Relaxed structures: SrSi2

In SrSi2, one Si atom in 16 was replaced by Al, Ga or As. All runs used one cell of 24 atoms, in which the atoms and the lattice relaxed.

Ga substituting for Si in SrSi2 (P4332), 1 in 16, relaxed in r2SCAN:
{"group": "R3", "cell": {"a": 9.281, "c": 22.619}, "sites": [["Ga", "3a", 0, 0, 0.411], ["Si", "3a", 0, 0, 0.2123], ["Si", "3a", 0, 0, 0.7096], ["Si", "3a", 0, 0, 0.9141], ["Si", "9b", 0.0518, 0.6011, 0.3622], ["Si", "9b", 0.0556, 0.6083, 0.8623], ["Si", "9b", 0.1096, 0.7275, 0.097], ["Si", "9b", 0.1149, 0.7288, 0.5967], ["Sr", "3a", 0, 0, 0.0636], ["Sr", "3a", 0, 0, 0.5611], ["Sr", "9b", 0.0013, 0.2511, 0.3126], ["Sr", "9b", 0.083, 0.4143, 0.4787]]}

Ga substituting for Si in SrSi2 (P4332), 1 in 16, relaxed in PBEsol:
{"group": "R3", "cell": {"a": 9.206, "c": 22.438}, "sites": [["Ga", "3a", 0, 0, 0.4104], ["Si", "3a", 0, 0, 0.2132], ["Si", "3a", 0, 0, 0.7104], ["Si", "3a", 0, 0, 0.9134], ["Si", "9b", 0.0508, 0.5995, 0.3625], ["Si", "9b", 0.0546, 0.6064, 0.8624], ["Si", "9b", 0.111, 0.7297, 0.0966], ["Si", "9b", 0.1157, 0.7305, 0.5964], ["Sr", "3a", 0, 0, 0.0636], ["Sr", "3a", 0, 0, 0.5614], ["Sr", "9b", 0.0013, 0.2514, 0.3125], ["Sr", "9b", 0.0831, 0.4145, 0.4787]]}
